Relaxed structures: Zn2SeS

In Zn2SeS, every S atom was replaced by O or Te. Each began in the structure of Zn2SeS, and the atoms and the lattice relaxed within its symmetry.

Zn2SeS (P-4m2), relaxed in HSE06 (our DFT code):
{"group": "P-4m2", "cell": {"a": 3.936, "c": 11.11}, "sites": [["S", "2g", 0, 0.5, 0.6184], ["Se", "2g", 0, 0.5, 0.1315], ["Zn", "1b", 0.5, 0.5, 0], ["Zn", "1c", 0.5, 0.5, 0.5], ["Zn", "2e", 0, 0, 0.2631]]}

Zn2SeS (P-4m2), relaxed in PBEsol+U+D4 (our DFT code):
{"group": "P-4m2", "cell": {"a": 3.875, "c": 10.93}, "sites": [["S", "2g", 0, 0.5, 0.6182], ["Se", "2g", 0, 0.5, 0.1317], ["Zn", "1b", 0.5, 0.5, 0], ["Zn", "1c", 0.5, 0.5, 0.5], ["Zn", "2e", 0, 0, 0.2635]]}

Zn2SeS (P-4m2), relaxed in LAK (VASP):
{"group": "P-4m2", "cell": {"a": 3.97, "c": 11.19}, "sites": [["S", "2g", 0, 0.5, 0.6181], ["Se", "2g", 0, 0.5, 0.1318], ["Zn", "1b", 0.5, 0.5, 0], ["Zn", "1c", 0.5, 0.5, 0.5], ["Zn", "2e", 0, 0, 0.2635]]}

Zn2SeS (P-4m2), relaxed in LDA (SIESTA):
{"group": "P-4m2", "cell": {"a": 3.844, "c": 10.857}, "sites": [["S", "2g", 0, 0.5, 0.6174], ["Se", "2g", 0, 0.5, 0.1325], ["Zn", "1b", 0.5, 0.5, 0], ["Zn", "1c", 0.5, 0.5, 0.5], ["Zn", "2e", 0, 0, 0.2658]]}

Zn2SeO (P-4m2), relaxed in HSE06 (our DFT code):
{"group": "P-4m2", "cell": {"a": 3.727, "c": 9.579}, "sites": [["O", "2g", 0, 0.5, 0.5833], ["Se", "2g", 0, 0.5, 0.1602], ["Zn", "1b", 0.5, 0.5, 0], ["Zn", "1c", 0.5, 0.5, 0.5], ["Zn", "2e", 0, 0, 0.3214]]}

Zn2SeO (P-4m2), relaxed in PBEsol (VASP):
{"group": "P-4m2", "cell": {"a": 3.713, "c": 9.468}, "sites": [["O", "2g", 0, 0.5, 0.5839], ["Se", "2g", 0, 0.5, 0.1597], ["Zn", "1b", 0.5, 0.5, 0], ["Zn", "1c", 0.5, 0.5, 0.5], ["Zn", "2e", 0, 0, 0.3207]]}

Zn2SeO (P-4m2), relaxed in r2SCAN (our DFT code):
{"group": "P-4m2", "cell": {"a": 3.722, "c": 9.458}, "sites": [["O", "2g", 0, 0.5, 0.5823], ["Se", "2g", 0, 0.5, 0.1607], ["Zn", "1b", 0.5, 0.5, 0], ["Zn", "1c", 0.5, 0.5, 0.5], ["Zn", "2e", 0, 0, 0.3226]]}

Zn2SeO (P-4m2), relaxed in PBEsol+U+D4 (our DFT code):
{"group": "P-4m2", "cell": {"a": 3.704, "c": 9.357}, "sites": [["O", "2g", 0, 0.5, 0.5828], ["Se", "2g", 0, 0.5, 0.1605], ["Zn", "1b", 0.5, 0.5, 0], ["Zn", "1c", 0.5, 0.5, 0.5], ["Zn", "2e", 0, 0, 0.3222]]}

Zn2SeO (P-4m2), relaxed in LAK (VASP):
{"group": "P-4m2", "cell": {"a": 3.758, "c": 9.709}, "sites": [["O", "2g", 0, 0.5, 0.5849], ["Se", "2g", 0, 0.5, 0.159], ["Zn", "1b", 0.5, 0.5, 0], ["Zn", "1c", 0.5, 0.5, 0.5], ["Zn", "2e", 0, 0, 0.3185]]}

Zn2SeO (P-4m2), relaxed in LDA (SIESTA):
{"group": "P-4m2", "cell": {"a": 3.702, "c": 9.092}, "sites": [["O", "2g", 0, 0.5, 0.5759], ["Se", "2g", 0, 0.5, 0.1645], ["Zn", "1b", 0.5, 0.5, 0], ["Zn", "1c", 0.5, 0.5, 0.5], ["Zn", "2e", 0, 0, 0.3315]]}

Zn2TeSe (P-4m2), relaxed in HSE06 (our DFT code):
{"group": "P-4m2", "cell": {"a": 4.2, "c": 11.79}, "sites": [["Se", "2g", 0, 0.5, 0.1151], ["Te", "2g", 0, 0.5, 0.6345], ["Zn", "1b", 0.5, 0.5, 0], ["Zn", "1c", 0.5, 0.5, 0.5], ["Zn", "2e", 0, 0, 0.2309]]}

Zn2TeSe (P-4m2), relaxed in PBEsol (VASP):
{"group": "P-4m2", "cell": {"a": 4.154, "c": 11.646}, "sites": [["Se", "2g", 0, 0.5, 0.1151], ["Te", "2g", 0, 0.5, 0.6345], ["Zn", "1b", 0.5, 0.5, 0], ["Zn", "1c", 0.5, 0.5, 0.5], ["Zn", "2e", 0, 0, 0.2308]]}

Zn2TeSe (P-4m2), relaxed in r2SCAN (our DFT code):
{"group": "P-4m2", "cell": {"a": 4.179, "c": 11.711}, "sites": [["Se", "2g", 0, 0.5, 0.1148], ["Te", "2g", 0, 0.5, 0.6347], ["Zn", "1b", 0.5, 0.5, 0], ["Zn", "1c", 0.5, 0.5, 0.5], ["Zn", "2e", 0, 0, 0.2305]]}

Zn2TeSe (P-4m2), relaxed in PBEsol+U+D4 (our DFT code):
{"group": "P-4m2", "cell": {"a": 4.131, "c": 11.571}, "sites": [["Se", "2g", 0, 0.5, 0.115], ["Te", "2g", 0, 0.5, 0.6346], ["Zn", "1b", 0.5, 0.5, 0], ["Zn", "1c", 0.5, 0.5, 0.5], ["Zn", "2e", 0, 0, 0.2306]]}

Zn2TeSe (P-4m2), relaxed in LAK (VASP):
{"group": "P-4m2", "cell": {"a": 4.249, "c": 11.93}, "sites": [["Se", "2g", 0, 0.5, 0.1149], ["Te", "2g", 0, 0.5, 0.6346], ["Zn", "1b", 0.5, 0.5, 0], ["Zn", "1c", 0.5, 0.5, 0.5], ["Zn", "2e", 0, 0, 0.2312]]}
